Relaxed structures: Te

One point defect at a time was put into pure Te: Te vacancy; O interstitial; F interstitial. The perfect cell has 27 atoms. Its lattice was held, and the atoms relaxed.

Te (P3221), relaxed in rev-vdW-DF2 (VASP):
{"group": "P3_221", "cell": {"a": 4.395, "c": 6.006}, "sites": [["Te", "3b", 0, 0.7306, "5/6"]]}

A neutral Te vacancy in Te (P3221), 27-atom cell, relaxed in rev-vdW-DF2 (VASP):
{"group": "C2", "cell": {"a": 14.221, "b": 13.184, "c": 9.696, "beta": 95.91}, "sites": [["Te", "2b", 0, 0.3367, 0.5], ["Te", "2b", 0, 0.6907, 0.5], ["Te", "4c", 0.0094, 0.9905, 0.8587], ["Te", "4c", 0.0122, 0.6575, 0.8541], ["Te", "4c", 0.0146, 0.328, 0.8549], ["Te", "4c", 0.129, 0.144, 0.4754], ["Te", "4c", 0.1519, 0.8295, 0.4775], ["Te", "4c", 0.1541, 0.4887, 0.4759], ["Te", "4c", 0.1665, 0.1878, 0.8318], ["Te", "4c", 0.1667, 0.8535, 0.8324], ["Te", "4c", 0.1677, 0.522, 0.827], ["Te", "4c", 0.1759, 0.1624, 0.2038], ["Te", "4c", 0.1775, 0.8232, 0.1928], ["Te", "4c", 0.1776, 0.4902, 0.1914]]}

A neutral O interstitial in Te (P3221), 27-atom cell, relaxed in rev-vdW-DF2 (VASP):
28
Lattice="6.5922 -3.806 6.006 0 -7.6121 -6.006 6.5922 3.806 -6.006" pbc="T T T"
Te 5.988 -2.794 -9.997
Te 7.737 -3.813 -7.983
Te 5.916 -4.859 -6.009
Te 10.34 -4.897 -5.996
Te 5.996 2.73 -5.967
Te 8.228 -1.082 -5.84
Te 8.133 -6.584 -4.056
Te 3.74 -6.678 -4.002
Te 5.907 -2.834 -4.005
Te 10.33 -2.836 -3.983
Te 3.765 0.977 -3.998
Te 8.196 1.008 -3.925
O 2.065 -4.213 -3.074
Te 9.924 -7.608 -2.07
Te 7.837 -3.746 -2.093
Te 5.54 -7.683 -2.011
Te 12.134 -3.856 -2.011
Te 5.547 -0.052 -2
Te 9.981 -0.032 -1.94
Te 3.589 -4.089 -1.751
Te 8.085 -8.619 -0.164
Te 10.319 -4.858 -0.017
Te 6.069 -4.724 0.042
Te 3.811 -1.133 0.012
Te 8.163 -1.055 0.004
Te 7.853 -6.537 1.771
Te 6.022 -2.677 2.15
Te 7.78 -3.877 4.055

A neutral F interstitial in Te (P3221), 27-atom cell, relaxed in rev-vdW-DF2 (VASP):
28
Lattice="6.5922 -3.806 6.006 0 -7.6121 -6.006 6.5922 3.806 -6.006" pbc="T T T"
Te 5.919 -2.893 -10.006
Te 7.708 -3.927 -7.996
Te 8.242 -0.919 -6.129
Te 5.974 -4.969 -6.008
Te 10.39 -4.826 -5.998
Te 1.663 -4.732 -5.868
Te 6.033 -2.802 -4.066
Te 8.176 -6.601 -3.988
Te 10.363 -2.75 -4.024
Te 1.72 -2.547 -3.981
Te 3.783 1.027 -3.986
Te 8.162 0.994 -4.02
Te 3.79 -6.611 -3.942
F 1.395 -5.18 -2.995
Te 9.952 -7.651 -1.971
Te 5.609 -7.617 -1.967
Te 7.773 -3.797 -2.023
Te 12.143 -3.823 -2.048
Te 3.513 -3.582 -2.009
Te 5.577 -0.009 -2.004
Te 9.96 -0.019 -2.002
Te 6.003 -4.813 0.008
Te 10.375 -4.83 -0.022
Te 12.473 -1.11 0.018
Te 3.801 -1.035 0.038
Te 8.182 -1.038 0.008
Te 5.997 -2.772 2.039
Te 7.729 -3.781 4.082
